Relaxed structures: Fe3PO7

In Fe3PO7, every P atom was replaced by As or Sb. Each began in the structure of Fe3PO7, and the atoms and the lattice relaxed within its symmetry.

Fe3PO7 (R3m), spin-polarized, relaxed in PBE (VASP):
{"group": "R3m", "cell": {"a": 8.157, "c": 6.98}, "sites": [["Fe", "9b", 0.2027, 0.4053, 0.2516], ["O", "3a", 0, 0, 0.7708], ["O", "9b", 0.0804, 0.5402, 0.1494], ["O", "9b", 0.1039, 0.2078, 0.0638], ["P", "3a", 0, 0, 0.9968]]}

Fe3AsO7 (R3m), held on the lattice of Fe3PO7, spin-polarized, relaxed in PBE (VASP):
{"group": "R3m", "cell": {"a": 8.157, "c": 6.98}, "sites": [["As", "3a", 0, 0, 0.0004], ["Fe", "9b", 0.2049, 0.4098, 0.2598], ["O", "3a", 0, 0, 0.7509], ["O", "9b", 0.0763, 0.5382, 0.1531], ["O", "9b", 0.1001, 0.5501, 0.724]]}
